Cs3NaAu2As2 (Pm)

Cs3NaAu2As2 was modelled from K3NaAu2As2 (Pm) by replacing K by Cs.

VASP relaxed the cell in HSE06, with PBE PAW potentials (Na_pv, As, Cs_sv, Au), a 450 eV cutoff, Gaussian smearing of 0.02 eV, 25% exact exchange screened at 0.2 1/Å, and energies, forces and stresses corrected to twice the k-points along each axis by r2SCAN's change. That geometry also served for the hybrid PBE0 (VASP). A copy was also relaxed with r2SCAN (VASP) and the machine-learned potential SevenNet-l3i5.

Computing times, on virtual CPUs of a shared Intel Xeon server
Method | k-points | One run
HSE06 (VASP) | 3×3×3 | 5.2 min on 8 CPUs
r2SCAN (VASP) | 5×5×5 | 6.3 min on 1 CPU
MGGAC (VASP) | 5×5×5 | 3 min on 2 CPUs
PBE0 (VASP) | 3×3×3 | 1.8 min on 12 CPUs
SevenNet-l3i5 | n/a | under 1 s on 1 CPU
One run is the wall time to compute the 8-atom cell from scratch, at fixed geometry with those k-points, plus any analysis of its bands, orbitals and charges, which differs between methods. Semilocal runs correct the energies, forces and stresses of HSE06 (VASP) for a coarse k-mesh, and a single run's time leaves them out.

A machine-learned potential finds that this structure, once disturbed, distorts and gains at least 21 meV per atom. PBE0 is a global hybrid on PBE. PBE0 typically makes a semiconductor's gap 0.5 eV too wide. The HSE06 k-mesh is coarse, which can put its gap about 0.05 eV off.

{"space_group": "Pm (No. 6)", "abc_angstrom": [6.477, 6.532, 6.986], "angles": [90, 105, 90], "sites": [["Na", "1b", 0.3772, 0.5, 0.381], ["Cs", "1a", 0.0021, 0, 0.9994], ["Cs", "1a", 0.3356, 0, 0.6412], ["Cs", "1b", 0.6348, 0.5, 0.959], ["As", "1a", 0.5572, 0, 0.2258], ["As", "1b", 0.0593, 0.5, 0.6432], ["Au", "2c", 0.8032, 0.2452, 0.4501]]}

Property | Method and value
Band gap (eV) | HSE06 gives 1.28, r2SCAN gives 1.03, PBE0 gives 1.90
Formation energy (eV/atom) | HSE06 gives −0.497, r2SCAN gives −0.571, SevenNet-l3i5 gives −0.496
Volume per atom (Å³) | HSE06 gives 35.69, r2SCAN gives 34.87, SevenNet-l3i5 gives 37.66
Bulk modulus (GPa) | SevenNet-l3i5 gives 13
Harmonic-mean electron mass (m_e) | r2SCAN gives 0.454

In HSE06 the gap is indirect.

At 0 K, SevenNet-l3i5 finds a vibration that is very soft or unstable.